Relaxed structures: CdClI

In CdClI, every Cd atom was replaced by Cu, Hg or Pb. Each began in the structure of CdClI, and the atoms and the lattice relaxed within its symmetry.

CdClI (P21/m), relaxed in rev-vdW-DF2 (VASP):
{"group": "P2_1/m", "cell": {"a": 6.702, "b": 4.102, "c": 6.938, "beta": 95.54}, "sites": [["Cd", "2e", 0.4945, 0.75, 0.754], ["Cl", "2e", 0.2914, 0.25, 0.9008], ["I", "2e", 0.2309, 0.75, 0.3911]]}

CdClI (P21/m), relaxed in r2SCAN+rVV10 (VASP):
{"group": "P2_1/m", "cell": {"a": 6.734, "b": 4.084, "c": 6.902, "beta": 95.62}, "sites": [["Cd", "2e", 0.4956, 0.75, 0.7546], ["Cl", "2e", 0.2947, 0.25, 0.8994], ["I", "2e", 0.2326, 0.75, 0.3911]]}

CdClI (P21/m), relaxed in LDA (SIESTA):
{"group": "P2_1/m", "cell": {"a": 6.549, "b": 4.012, "c": 6.784, "beta": 95.62}, "sites": [["Cd", "2e", 0.4945, 0.75, 0.7542], ["Cl", "2e", 0.2891, 0.25, 0.8989], ["I", "2e", 0.227, 0.75, 0.3897]]}

HgClI (P21/m), relaxed in r2SCAN+rVV10 (VASP):
{"group": "P2_1/m", "cell": {"a": 6.851, "b": 4.53, "c": 6.885, "beta": 103.69}, "sites": [["Cl", "2e", 0.2808, 0.25, 0.9278], ["Hg", "2e", 0.4863, 0.75, 0.75], ["I", "2e", 0.2199, 0.75, 0.4021]]}

PbClI (P4/nmm), unstable to distortion according to a learned potential, relaxed in rev-vdW-DF2 (VASP):
{"group": "P4/nmm", "origin": 2, "cell": {"a": 4.678, "c": 8.363}, "sites": [["Cl", "2a", 0.25, 0.75, 0], ["I", "2c", 0.25, 0.25, 0.3603], ["Pb", "2c", 0.25, 0.25, 0.7799]]}

HgClI (P21/m), held on the lattice of CdClI, relaxed in rev-vdW-DF2 (VASP):
{"group": "P2_1/m", "cell": {"a": 6.702, "b": 4.103, "c": 6.938, "beta": 95.54}, "sites": [["Cl", "2e", 0.2765, 0.25, 0.9246], ["Hg", "2e", 0.4836, 0.75, 0.7493], ["I", "2e", 0.2241, 0.75, 0.4017]]}
